Relaxed structures: ZnSnP2

In ZnSnP2, one Zn atom in 8 was replaced by Mg, Ru or Pd. All runs used one cell of 32 atoms, in which the atoms and the lattice relaxed.

Mg substituting for Zn in ZnSnP2 (I-42d), 1 in 8, relaxed in r2SCAN (VASP):
{"group": "I-4", "cell": {"a": 8.029, "c": 22.693}, "sites": [["Mg", "2c", 0, 0.5, 0.25], ["P", "8g", 0.0095, 0.2381, 0.063], ["P", "8g", 0.0104, 0.7487, 0.3159], ["P", "8g", 0.0107, 0.7394, 0.8122], ["P", "8g", 0.0109, 0.2421, 0.561], ["Sn", "4e", 0, 0, 0.2505], ["Sn", "4f", 0, 0.5, 0.0018], ["Sn", "8g", 0.2471, 0.7474, 0.6242], ["Zn", "2a", 0, 0, 0], ["Zn", "2b", 0, 0, 0.5], ["Zn", "2d", 0, 0.5, 0.75], ["Zn", "8g", 0.2468, 0.7483, 0.8762]]}

Mg substituting for Zn in ZnSnP2 (I-42d), 1 in 8, relaxed in PBEsol (VASP):
{"group": "I-4", "cell": {"a": 7.998, "c": 22.612}, "sites": [["Mg", "2c", 0, 0.5, 0.25], ["P", "8g", 0.0108, 0.2366, 0.0631], ["P", "8g", 0.0118, 0.7381, 0.8122], ["P", "8g", 0.0119, 0.7483, 0.3163], ["P", "8g", 0.0121, 0.2412, 0.5609], ["Sn", "4e", 0, 0, 0.2505], ["Sn", "4f", 0, 0.5, 0.0021], ["Sn", "8g", 0.2469, 0.7472, 0.6241], ["Zn", "2a", 0, 0, 0], ["Zn", "2b", 0, 0, 0.5], ["Zn", "2d", 0, 0.5, 0.75], ["Zn", "8g", 0.2461, 0.7479, 0.8762]]}

Ru substituting for Zn in ZnSnP2 (I-42d), 1 in 8, relaxed in r2SCAN (VASP):
{"group": "I-4", "cell": {"a": 8.016, "c": 22.423}, "sites": [["P", "8g", 0.0092, 0.74, 0.8123], ["P", "8g", 0.0099, 0.2403, 0.0621], ["P", "8g", 0.0116, 0.2366, 0.5636], ["P", "8g", 0.0157, 0.726, 0.3089], ["Ru", "2c", 0, 0.5, 0.25], ["Sn", "4e", 0, 0, 0.2507], ["Sn", "4f", 0, 0.5, 0.5014], ["Sn", "8g", 0.2466, 0.2514, 0.3738], ["Zn", "2a", 0, 0, 0], ["Zn", "2b", 0, 0, 0.5], ["Zn", "2d", 0, 0.5, 0.75], ["Zn", "8g", 0.2471, 0.2473, 0.1254]]}

Ru substituting for Zn in ZnSnP2 (I-42d), 1 in 8, relaxed in PBEsol (VASP):
{"group": "I-4", "cell": {"a": 7.983, "c": 22.333}, "sites": [["P", "8g", 0.0101, 0.739, 0.8122], ["P", "8g", 0.0107, 0.2391, 0.0621], ["P", "8g", 0.0127, 0.2354, 0.5636], ["P", "8g", 0.0185, 0.7243, 0.3091], ["Ru", "2c", 0, 0.5, 0.25], ["Sn", "4e", 0, 0, 0.2511], ["Sn", "4f", 0, 0.5, 0.5015], ["Sn", "8g", 0.2457, 0.2513, 0.3736], ["Zn", "2a", 0, 0, 0], ["Zn", "2b", 0, 0, 0.5], ["Zn", "2d", 0, 0.5, 0.75], ["Zn", "8g", 0.2463, 0.7529, 0.875]]}

Pd substituting for Zn in ZnSnP2 (I-42d), 1 in 8, relaxed in r2SCAN (VASP):
{"group": "I-4", "cell": {"a": 7.976, "c": 22.669}, "sites": [["P", "8g", 0.0098, 0.7393, 0.8123], ["P", "8g", 0.0101, 0.2389, 0.0628], ["P", "8g", 0.0115, 0.2392, 0.5625], ["P", "8g", 0.0136, 0.7347, 0.3116], ["Pd", "2c", 0, 0.5, 0.25], ["Sn", "4e", 0, 0, 0.2505], ["Sn", "4f", 0, 0.5, 0.0003], ["Sn", "8g", 0.2477, 0.2495, 0.3745], ["Zn", "2a", 0, 0, 0], ["Zn", "2b", 0, 0, 0.5], ["Zn", "2d", 0, 0.5, 0.75], ["Zn", "8g", 0.2486, 0.7506, 0.8749]]}

Pd substituting for Zn in ZnSnP2 (I-42d), 1 in 8, relaxed in PBEsol (VASP):
{"group": "I-4", "cell": {"a": 7.941, "c": 22.591}, "sites": [["P", "8g", 0.0109, 0.7383, 0.8122], ["P", "8g", 0.0113, 0.2375, 0.0629], ["P", "8g", 0.0126, 0.238, 0.5624], ["P", "8g", 0.0154, 0.7325, 0.3115], ["Pd", "2c", 0, 0.5, 0.25], ["Sn", "4e", 0, 0, 0.2508], ["Sn", "4f", 0, 0.5, 0.0003], ["Sn", "8g", 0.2473, 0.2495, 0.3743], ["Zn", "2a", 0, 0, 0], ["Zn", "2b", 0, 0, 0.5], ["Zn", "2d", 0, 0.5, 0.75], ["Zn", "8g", 0.2483, 0.7504, 0.875]]}
